Computed properties of WPdSi (F-43m)

WPdSi was built from WRuSi (F-43m; itself made from CoSi2 by substitution) by replacing Ru by Pd.

How was it computed?
Our DFT code relaxed the cell in PBEsol, with our DFT code's soft PAW datasets, plane waves to 420 eV, Gaussian smearing of 0.1 eV. A copy was also relaxed with the machine-learned potential PET-OMat-S and RPBE (VASP).

Computing times, on virtual CPUs of a shared Intel Xeon (Granite Rapids) server
Method | k-points | One run
PBEsol (our DFT code) | 12×12×12 | 15 s on 1 CPU
RPBE (VASP) | 12×12×12 | not given
r2SCAN (our DFT code) | 12×12×12 | 14 s on 1 CPU
PET-OMat-S | n/a | under 1 s on 1 CPU
One run is the wall time to compute the 3-atom cell from scratch, at fixed geometry with those k-points, plus any analysis of its bands, orbitals and charges, which differs between methods.

A machine-learned potential finds that this structure, once disturbed, distorts and gains at least 616 meV per atom. The density of states is a broadened average over interpolated bands, and can be 20% or more from the value at the Fermi level itself. PBEsol: This metal's shear constants change too much with the k-mesh or smearing to give. The Fermi velocity is from interpolated bands, which at times puts it 10 to 20% too low.

Where are the atoms?
The crystal is cubic, F-43m (No. 216), with a = 5.837 Å. Its sites are Si 4c (1/4, 1/4, 1/4); Pd 4a (0, 0, 0); W 4d (1/4, 1/4, 3/4).

What does the calculation predict?
Formation energy (eV/atom): PBEsol gives 0.521, PET-OMat-S gives 0.546
Volume per atom (Å³): PBEsol gives 16.57, PET-OMat-S gives 17.15, RPBE gives 17.36
Density of states at E_F (states/eV per atom): PBEsol gives 1.67, RPBE gives 1.81
Highest phonon at Γ (cm⁻¹): PBEsol gives 257, PET-OMat-S gives 215
Mean Fermi velocity (10⁵ m/s): PBEsol gives 2.3, RPBE gives 2.2

It has no band gap in PBEsol, and the states at the Fermi level are mainly W d.

What is known of its stability?
At 0 K, PBEsol finds it unstable against strain, though r2SCAN in our DFT code finds no imaginary vibration at the zone centre. In PBEsol it is unstable against its elements.